Relaxed structures: SiGe7

One point defect at a time was put into strained SiGe7: Ge vacancy (site 1 of 3); Ge vacancy (site 2 of 3); Ge vacancy (site 3 of 3). The perfect cell has 32 atoms. Its lattice was held, and the atoms relaxed.

SiGe7 (R3m), under +1.6% of biaxial strain in the (111) plane, relaxed in PBEsol (GPAW):
{"group": "R3m", "cell": {"a": 8.121, "c": 9.718}, "sites": [["Ge", "3a", 0, 0, 0.7516], ["Ge", "9b", 0.0001, 0.5, 0.0012], ["Ge", "9b", 0.0039, 0.5019, 0.748], ["Si", "3a", 0, 0, 0.0009]]}

A neutral Ge vacancy (site 1 of 3) in SiGe7 (R3m), under +1.6% of biaxial strain in the (111) plane, 32-atom cell, relaxed in PBEsol (GPAW):
31
Lattice="0 0 -9.7185 -8.1207 -4.6885 3.2395 0 9.377 3.2395" pbc="T T T"
Ge -6.09 -1.168 -6.469
Ge -2.033 5.858 -6.469
Si -4.073 2.351 -6.439
Ge -2.021 1.167 -5.699
Ge -8.074 -2.38 -3.23
Si -4.087 -2.332 -3.234
Ge -2.027 1.17 -3.217
Ge -6.115 1.256 -3.157
Si -8.111 4.683 -3.209
Ge -4.146 4.668 -3.157
Si -0.024 4.705 -3.234
Ge -1.976 8.182 -3.23
Ge -4.089 -0.002 -2.458
Ge -2.043 3.543 -2.458
Ge -8.112 -0.014 -2.409
Ge -4.044 7.032 -2.409
Ge -6.189 3.573 -2.09
Ge -4.101 0.002 -0.002
Ge -2.052 3.55 -0.002
Ge -7.93 2.383 0.631
Ge -6.029 5.676 0.631
Ge -6.149 -1.174 0.764
Ge -2.01 -1.143 0.792
Ge -0.015 2.312 0.792
Ge -2.058 5.912 0.764
Ge -4.03 2.327 0.861
Ge -8.093 2.361 3.141
Ge -6.091 5.828 3.141
Ge -6.088 1.213 4.059
Ge -8.088 4.67 4.055
Ge -4.095 4.666 4.059

A neutral Ge vacancy (site 2 of 3) in SiGe7 (R3m), under +1.6% of biaxial strain in the (111) plane, 32-atom cell, relaxed in PBEsol (GPAW):
31
Lattice="0 0 -9.7185 -8.1207 -4.6885 3.2395 0 9.377 3.2395" pbc="T T T"
Ge -1.99 -1.131 -8.812
Ge -0.015 2.29 -8.812
Ge -6.077 -1.211 -6.439
Ge -1.989 5.868 -6.439
Ge -2.025 -0.939 -6.296
Ge -0.199 2.223 -6.296
Ge -6.072 1.15 -5.665
Ge -4.032 4.684 -5.665
Ge -1.955 1.129 -3.624
Si -4.071 -2.344 -3.238
Ge -6.056 1.154 -3.209
Ge -4.027 4.667 -3.209
Si -0.005 4.698 -3.238
Ge -3.968 -0.01 -2.521
Ge -1.975 3.442 -2.521
Ge -6.116 3.531 -2.457
Ge -6.105 -3.481 -2.45
Ge -8.098 -0.05 -2.413
Ge -0.022 0.013 -2.438
Ge -4.006 7.038 -2.413
Ge -0.038 7.027 -2.45
Ge -6.096 -3.521 0.007
Ge -4.016 -0.016 -0.015
Si -0.024 0.014 0.015
Ge -6.119 3.533 0.024
Ge -1.994 3.486 -0.015
Ge 0.001 7.04 0.007
Ge -6.113 -1.151 0.793
Ge -4.038 2.331 0.792
Ge -2.06 5.869 0.793
Si -4.216 2.434 3.186

A neutral Ge vacancy (site 3 of 3) in SiGe7 (R3m), under +1.6% of biaxial strain in the (111) plane, 32-atom cell, relaxed in PBEsol (GPAW):
{"group": "R3m", "cell": {"a": 16.241, "c": 9.718}, "sites": [["Ge", "9b", 0.0002, 0.5001, 0.7515], ["Ge", "9b", 0.0747, 0.1494, 0.6767], ["Ge", "9b", 0.0838, 0.1676, 0.4206], ["Ge", "9b", 0.1649, 0.0824, 0.3347], ["Ge", "9b", 0.1649, 0.0824, 0.0775], ["Ge", "18c", 0.0831, 0.4156, 0.6649], ["Ge", "18c", 0.0873, 0.4196, 0.4119], ["Si", "3a", 0, 0, 0.9974], ["Si", "9b", 0.1668, 0.3336, 0.3358]]}
